Relaxed structures: GaB2AsSb2

In GaB2AsSb2, one B atom in 8 (next to 3 As and 1 Sb) was replaced by Si or Zn. All runs used one cell of 24 atoms, in which the atoms and the lattice relaxed.

GaB2AsSb2 (P3m1), relaxed in PBE:
{"group": "P3m1", "cell": {"a": 3.799, "c": 9.68}, "sites": [["As", "1c", "2/3", "1/3", 0.7567], ["B", "1a", 0, 0, 0.6925], ["B", "1c", "2/3", "1/3", 0.9721], ["Ga", "1b", "1/3", "2/3", 0.3234], ["Sb", "1a", 0, 0, 0.4563], ["Sb", "1b", "1/3", "2/3", 0.0489]]}

Si substituting for B (next to 3 As and 1 Sb) in GaB2AsSb2 (P3m1), 1 in 8, relaxed in PBE:
{"group": "P3m1", "cell": {"a": 7.792, "c": 9.613}, "sites": [["As", "1b", "1/3", "2/3", 0.2471], ["As", "3d", 0.3651, 0.1825, 0.2403], ["B", "1b", "1/3", "2/3", 0.0311], ["B", "3d", 0.3383, 0.1692, 0.0235], ["B", "3d", 0.5053, 0.0105, 0.306], ["Ga", "1c", "2/3", "1/3", 0.6704], ["Ga", "3d", 0.1727, 0.3454, 0.6762], ["Sb", "1a", 0, 0, 0.572], ["Sb", "1c", "2/3", "1/3", 0.9431], ["Sb", "3d", 0.1681, 0.3362, 0.9539], ["Sb", "3d", 0.5014, 0.0028, 0.5443], ["Si", "1a", 0, 0, 0.3042]]}

Zn substituting for B (next to 3 As and 1 Sb) in GaB2AsSb2 (P3m1), 1 in 8, relaxed in PBE:
{"group": "P3m1", "cell": {"a": 7.679, "c": 9.792}, "sites": [["As", "1b", "1/3", "2/3", 0.2442], ["As", "3d", 0.3542, 0.1771, 0.2389], ["B", "1b", "1/3", "2/3", 0.0333], ["B", "3d", 0.3414, 0.1707, 0.0246], ["B", "3d", 0.5074, 0.0148, 0.303], ["Ga", "1c", "2/3", "1/3", 0.6705], ["Ga", "3d", 0.1721, 0.3442, 0.6833], ["Sb", "1a", 0, 0, 0.5716], ["Sb", "1c", "2/3", "1/3", 0.9389], ["Sb", "3d", 0.1685, 0.3371, 0.9553], ["Sb", "3d", 0.5001, 0.0002, 0.5395], ["Zn", "1a", 0, 0, 0.308]]}
